Relaxed structures: SiGeO4

One point defect at a time was put into SiGeO4: O vacancy (next to 2 Ge and 1 Si); O vacancy (next to 1 Ge and 2 Si); Si-on-Ge antisite. The perfect cell has 24 atoms. Its lattice was held, and the atoms relaxed.

A neutral O vacancy (next to 2 Ge and 1 Si) in SiGeO4 (Cmmm), 24-atom cell, relaxed in PBE (VASP):
{"group": "Imm2", "cell": {"a": 6.202, "b": 11.203, "c": 6.126}, "sites": [["Ge", "4d", 0, 0.1152, 0.0206], ["Ge", "4d", 0, 0.3734, 0.9938], ["O", "2a", 0, 0, 0.7906], ["O", "2b", 0, 0.5, 0.1992], ["O", "2b", 0, 0.5, 0.7949], ["O", "4d", 0, 0.2447, 0.7987], ["O", "4d", 0, 0.2522, 0.2041], ["O", "8e", 0.1827, 0.122, 0.4865], ["O", "8e", 0.1838, 0.3758, 0.5023], ["Si", "2a", 0, 0, 0.5204], ["Si", "2b", 0, 0.5, 0.4977], ["Si", "4d", 0, 0.2504, 0.5022]]}

A neutral O vacancy (next to 1 Ge and 2 Si) in SiGeO4 (Cmmm), 24-atom cell, relaxed in PBE (VASP):
{"group": "Imm2", "cell": {"a": 6.126, "b": 11.203, "c": 6.202}, "sites": [["Ge", "2a", 0, 0, 0], ["Ge", "2b", 0, 0.5, 0.8841], ["Ge", "4d", 0, 0.2546, 0.0069], ["O", "2a", 0, 0, 0.318], ["O", "2a", 0, 0, 0.6907], ["O", "2b", 0, 0.5, 0.3669], ["O", "4d", 0, 0.2484, 0.6871], ["O", "4d", 0, 0.2489, 0.3155], ["O", "8e", 0.2032, 0.3774, 0.0015], ["O", "8e", 0.2038, 0.1261, 0.0102], ["Si", "4d", 0, 0.1228, 0.5041], ["Si", "4d", 0, 0.3673, 0.4908]]}
